Relaxed structures: Mg4Y3Cu2

Films of Mg4Y3Cu2 were cut with (001) or (100) faces. Each has the bulk's composition, and bare surfaces. Indices refer to the conventional cell of the ordered crystal (C2/m). The in-plane lattice was held at the bulk's, and all atoms relaxed.

Mg4Y3Cu2 (C2/m), relaxed in PBEsol (Quantum ESPRESSO):
{"group": "C2/m", "cell": {"a": 15.455, "b": 3.546, "c": 7.585, "beta": 95.05}, "sites": [["Cu", "4i", 0.1342, 0.5, 0.0896], ["Mg", "4i", 0.0456, 0.5, 0.6761], ["Mg", "4i", 0.1959, 0, 0.8458], ["Y", "2a", 0, 0, 0], ["Y", "4i", 0.1532, 0, 0.3822]]}

The (001) surface of Mg4Y3Cu2 (C2/m), 7.6 Å film, relaxed in r2SCAN (VASP):
9
Lattice="3.5794 0 0 -1.7897 7.804 0 0 0 18.7851" pbc="T T F"
Y 1.79 4.888 6.667
Mg 1.79 0.072 6.75
Mg 0 2.412 8.266
Cu 0 5.043 8.731
Y 1.79 7.126 9.393
Cu 1.79 1.405 10.054
Mg 1.79 4.037 10.519
Mg 0 6.376 12.035
Y 0 1.561 12.118

The (001) surface of Mg4Y3Cu2 (C2/m), 7.6 Å film, relaxed in PBEsol (Quantum ESPRESSO):
9
Lattice="3.5457 0 0 -1.7729 7.7274 0 0 0 18.7851" pbc="T T F"
Y 1.773 4.836 6.675
Mg 1.773 0.047 6.773
Mg 0 2.386 8.275
Cu 0 5.014 8.713
Y 1.773 7.056 9.393
Cu 1.773 1.371 10.072
Mg 1.773 3.999 10.51
Mg 0 6.338 12.012
Y 0 1.55 12.11

The (100) surface of Mg4Y3Cu2 (C2/m), 7.7 Å film, relaxed in r2SCAN (VASP):
9
Lattice="3.5794 0 0 0 7.6726 0 0 0 19.0364" pbc="T T F"
Mg 1.79 7.06 6.482
Y 1.79 3.347 7.279
Cu 0 1.144 7.379
Mg 0 5.79 8.735
Y 1.79 0.691 9.518
Mg 0 3.266 10.302
Cu 0 0.239 11.658
Y 1.79 5.709 11.757
Mg 1.79 1.995 12.555

The (100) surface of Mg4Y3Cu2 (C2/m), 7.7 Å film, relaxed in PBEsol (Quantum ESPRESSO):
9
Lattice="3.5457 0 0 0 7.5857 0 0 0 19.0364" pbc="T T F"
Mg 1.773 7.004 6.484
Y 1.773 3.337 7.303
Cu 0 1.169 7.421
Mg 0 5.738 8.771
Y 1.773 0.684 9.518
Mg 0 3.215 10.265
Cu 0 0.198 11.615
Y 1.773 5.616 11.734
Mg 1.773 1.948 12.552
